Relaxed structures: Hf3ZrO8

The amount of N in Hf3ZrO8 was varied, by putting it in place of one O atom (site 2 of 6) in cells of 48, 24 and 12 atoms. In each cell the atoms and the lattice relaxed.

N substituting for O (site 2 of 6) in Hf3ZrO8 (Pmm2), 3.12% N, spin-polarized, relaxed in PBEsol:
{"group": "Fmm2", "cell": {"a": 14.183, "b": 14.421, "c": 10.392}, "sites": [["Hf", "8c", 0, 0.1207, 0.7355], ["Hf", "8c", 0, 0.124, 0.2566], ["Hf", "8d", 0.1205, 0, 0.0073], ["Hf", "8d", 0.1289, 0, 0.493], ["Hf", "16e", 0.1248, 0.2487, 0.0028], ["N", "4a", 0, 0, 0.8891], ["O", "4a", 0, 0, 0.151], ["O", "4a", 0, 0, 0.3972], ["O", "4a", 0, 0, 0.6348], ["O", "8b", 0.25, 0.25, 0.1514], ["O", "8b", 0.25, 0.25, 0.4019], ["O", "8c", 0, 0.2283, 0.411], ["O", "8c", 0, 0.248, 0.1564], ["O", "8d", 0.2399, 0, 0.8992], ["O", "8d", 0.2459, 0, 0.6504], ["O", "16e", 0.1174, 0.1361, 0.8505], ["O", "16e", 0.1246, 0.1245, 0.5983], ["O", "16e", 0.1253, 0.1249, 0.1006], ["O", "16e", 0.1298, 0.1163, 0.3481], ["Zr", "16e", 0.2454, 0.1248, 0.7503]]}

N substituting for O (site 2 of 6) in Hf3ZrO8 (Pmm2), 6.25% N, spin-polarized, relaxed in PBEsol:
24
Lattice="-3.5724 0 -5.132 3.5724 0 -5.132 0 -7.2385 0" pbc="T T T"
Hf 0 -5.399 -10.242
Hf 0 -1.839 -10.242
N 0 0 -9.274
O 0 -3.619 -9.183
Zr -1.794 -3.619 -7.678
Zr 1.794 -3.619 -7.678
O 0 0 -6.801
O 0 -3.619 -6.619
O -1.786 -5.438 -6.157
O 1.786 -5.438 -6.157
O -1.786 -1.8 -6.157
O 1.786 -1.8 -6.157
Hf 0 -5.391 -5.128
Hf 0 -1.847 -5.128
O 0 0 -4.161
O 0 -3.619 -4.086
O -1.733 -5.41 -3.585
O 1.733 -5.41 -3.585
O -1.733 -1.828 -3.585
O 1.733 -1.828 -3.585
Hf -1.757 0 -2.614
Hf 1.757 0 -2.614
O 0 -3.619 -1.497
O 0 0 -1.517

N substituting for O (site 2 of 6) in Hf3ZrO8 (Pmm2), 12.5% N, spin-polarized, relaxed in PBEsol:
12
Lattice="-3.5663 0 0 0 0 -5.1119 0 -7.3125 0" pbc="T T T"
Hf 0 -5.431 -5.092
Hf 0 -1.882 -5.092
N 0 0 -4.155
O 0 -3.656 -4.032
O -1.783 -5.452 -3.569
O -1.783 -1.86 -3.569
Hf -1.783 0 -2.64
Zr -1.783 -3.656 -2.52
O 0 0 -1.587
O 0 -3.656 -1.47
O -1.783 -5.48 -1.028
O -1.783 -1.833 -1.028
